Relaxed structures: Pb4Zr3TiO12

The amount of S in Pb4Zr3TiO12 was varied, by putting it in place of one O atom (site 2 of 7) in cells of 40 and 20 atoms. In each cell the atoms and the lattice relaxed.

Pb4Zr3TiO12 (Cm), relaxed in PBEsol:
{"group": "Cm", "cell": {"a": 11.66, "b": 11.562, "c": 4.163, "beta": 91.05}, "sites": [["O", "2a", 0.1986, 0.5, 0.0653], ["O", "2a", 0.2053, 0, 0.0902], ["O", "4b", 0.0789, 0.3811, 0.5924], ["O", "4b", 0.0871, 0.1171, 0.5942], ["O", "4b", 0.3263, 0.1226, 0.5876], ["O", "4b", 0.3293, 0.3656, 0.5933], ["O", "4b", 0.4493, 0.2469, 0.0626], ["Pb", "2a", 0.0004, 0, 0.997], ["Pb", "2a", 0.4882, 0, 0.9971], ["Pb", "4b", 0.2389, 0.2431, 0.9901], ["Ti", "2a", 0.2232, 0, 0.5251], ["Zr", "2a", 0.2181, 0.5, 0.5463], ["Zr", "4b", 0.4696, 0.2524, 0.5449]]}

Pb4Zr3TiO12 (Cm), relaxed in r2SCAN:
{"group": "Cm", "cell": {"a": 11.717, "b": 11.621, "c": 4.187, "beta": 91.03}, "sites": [["O", "2a", 0.1984, 0.5, 0.0661], ["O", "2a", 0.2045, 0, 0.0937], ["O", "4b", 0.0786, 0.3811, 0.5927], ["O", "4b", 0.0865, 0.1171, 0.5964], ["O", "4b", 0.3254, 0.1225, 0.5889], ["O", "4b", 0.3292, 0.3656, 0.5933], ["O", "4b", 0.4489, 0.2467, 0.0634], ["Pb", "2a", 0.0014, 0, 0.9936], ["Pb", "2a", 0.4897, 0, 0.9944], ["Pb", "4b", 0.2403, 0.2431, 0.9877], ["Ti", "2a", 0.2232, 0, 0.5248], ["Zr", "2a", 0.2184, 0.5, 0.5455], ["Zr", "4b", 0.4698, 0.2524, 0.5442]]}

Pb4Zr3TiO12 (Cm), relaxed in r2SCAN+rVV10:
{"group": "Cm", "cell": {"a": 11.666, "b": 11.586, "c": 4.165, "beta": 90.87}, "sites": [["O", "2a", 0.1986, 0.5, 0.0645], ["O", "2a", 0.205, 0, 0.0907], ["O", "4b", 0.0789, 0.3813, 0.592], ["O", "4b", 0.087, 0.1169, 0.5953], ["O", "4b", 0.326, 0.1226, 0.5881], ["O", "4b", 0.3294, 0.3653, 0.5928], ["O", "4b", 0.449, 0.2467, 0.0621], ["Pb", "2a", 0.0004, 0, 0.9968], ["Pb", "2a", 0.4882, 0, 0.9972], ["Pb", "4b", 0.2391, 0.2432, 0.991], ["Ti", "2a", 0.2232, 0, 0.5254], ["Zr", "2a", 0.2186, 0.5, 0.5455], ["Zr", "4b", 0.47, 0.2523, 0.5443]]}

S substituting for O (site 2 of 7) in Pb4Zr3TiO12 (Cm), 4.17% S, relaxed in HSE06:
40
Lattice="0.0972 0 -9.427 -5.6077 -5.6566 -4.732 -5.6077 5.6566 -4.732" pbc="T T T"
Ti -8.719 0 -16.543
Pb -6.128 0 -14.439
O -6.102 -2.957 -13.688
O -6.102 2.957 -13.688
O -8.747 0 -13.552
Zr -3.113 0 -11.852
Zr -5.952 -2.85 -11.779
Ti -8.766 0 -11.829
Zr -5.952 2.85 -11.779
O -4.547 -1.416 -11.376
O -4.547 1.416 -11.376
O -4.49 -4.323 -11.318
O -7.439 -1.373 -11.315
O -7.439 1.373 -11.315
O -4.49 4.323 -11.318
Pb -5.91 0 -9.753
Pb -3.051 -2.806 -9.738
Pb -0.297 0 -9.741
Pb -3.051 2.806 -9.738
O -5.873 -2.679 -8.997
S -3.122 0 -8.971
O -5.873 2.679 -8.997
O -8.801 0 -8.838
Zr -5.96 -2.807 -7.093
Zr -5.96 2.807 -7.093
O -4.509 -4.287 -6.606
O -7.451 -1.343 -6.602
O -7.451 1.343 -6.602
O -4.509 4.287 -6.606
Zr -3.162 0 -6.432
O -1.718 -1.461 -6.308
O -4.627 -1.448 -6.33
O -4.627 1.448 -6.33
O -1.718 1.461 -6.308
Pb -3.136 -3.072 -5
Pb -0.08 0 -4.992
Pb -3.136 3.072 -5
O -3.187 0 -4.35
O -1.789 -1.436 -1.926
O -1.789 1.436 -1.926

S substituting for O (site 2 of 7) in Pb4Zr3TiO12 (Cm), 8.33% S, relaxed in HSE06:
20
Lattice="0.1159 0 -5.2014 -5.5671 -5.5744 0.0781 -5.5671 5.5744 0.0781" pbc="T T T"
S -2.968 0 -4.667
O -6.14 -2.675 -4.462
O -6.14 2.675 -4.462
O -8.564 0 -4.253
Zr -5.92 -2.775 -2.569
Zr -5.92 2.775 -2.569
Ti -8.703 0 -2.542
Zr -3.151 0 -2.25
O -4.514 -4.252 -2.126
O -4.514 4.252 -2.126
O -7.385 -1.352 -1.884
O -4.584 -1.393 -1.896
O -7.385 1.352 -1.884
O -4.584 1.393 -1.896
O -1.712 -1.446 -1.821
O -1.712 1.446 -1.821
Pb -0.155 0 -0.527
Pb -2.926 -2.918 -0.291
Pb -6.015 0 -0.331
Pb -2.926 2.918 -0.291

S substituting for O (site 2 of 7) in Pb4Zr3TiO12 (Cm), 8.33% S, relaxed in PBEsol:
20
Lattice="0.1016 0 -5.1058 -5.5518 -5.5535 0.0616 -5.5518 5.5535 0.0616" pbc="T T T"
S -2.988 0 -4.604
O -6.082 -2.674 -4.449
O -6.082 2.674 -4.449
O -8.581 0 -4.271
Zr -5.907 -2.766 -2.535
Ti -8.682 0 -2.527
Zr -5.907 2.766 -2.535
Zr -3.143 0 -2.205
O -4.494 -4.232 -2.075
O -4.494 4.232 -2.075
O -7.369 -1.342 -1.903
O -7.369 1.342 -1.903
O -4.573 -1.399 -1.836
O -1.711 -1.441 -1.798
O -4.573 1.399 -1.836
O -1.711 1.441 -1.798
Pb -0.166 0 -0.447
Pb -2.967 -2.919 -0.287
Pb -6.015 0 -0.289
Pb -2.967 2.919 -0.287

S substituting for O (site 2 of 7) in Pb4Zr3TiO12 (Cm), 8.33% S, relaxed in r2SCAN:
20
Lattice="0.1035 0 -5.1473 -5.5815 -5.5882 0.0637 -5.5815 5.5882 0.0637" pbc="T T T"
S -2.993 0 -4.624
O -6.143 -2.682 -4.466
O -6.143 2.682 -4.466
O -8.59 0 -4.281
Zr -5.938 -2.782 -2.555
Zr -5.938 2.782 -2.555
Ti -8.727 0 -2.546
Zr -3.164 0 -2.217
O -4.523 -4.263 -2.114
O -4.523 4.263 -2.114
O -7.412 -1.351 -1.895
O -4.601 -1.403 -1.868
O -7.412 1.351 -1.895
O -4.601 1.403 -1.868
O -1.718 -1.451 -1.804
O -1.718 1.451 -1.804
Pb -0.162 0 -0.488
Pb -2.96 -2.938 -0.286
Pb -6.054 0 -0.305
Pb -2.96 2.938 -0.286

S substituting for O (site 2 of 7) in Pb4Zr3TiO12 (Cm), 8.33% S, relaxed in r2SCAN+rVV10:
20
Lattice="0.0906 0 -5.0743 -5.5681 -5.5732 0.0491 -5.5681 5.5732 0.0491" pbc="T T T"
S -3.006 0 -4.574
O -6.107 -2.693 -4.452
O -6.107 2.693 -4.452
O -8.591 0 -4.278
Zr -5.927 -2.778 -2.534
Ti -8.709 0 -2.535
Zr -5.927 2.778 -2.534
Zr -3.16 0 -2.183
O -4.509 -4.251 -2.081
O -4.509 4.251 -2.081
O -7.397 -1.345 -1.902
O -7.397 1.345 -1.902
O -4.595 -1.406 -1.837
O -1.72 -1.448 -1.788
O -4.595 1.406 -1.837
O -1.72 1.448 -1.788
Pb -0.172 0 -0.437
Pb -2.982 -2.935 -0.28
Pb -6.052 0 -0.289
Pb -2.982 2.935 -0.28
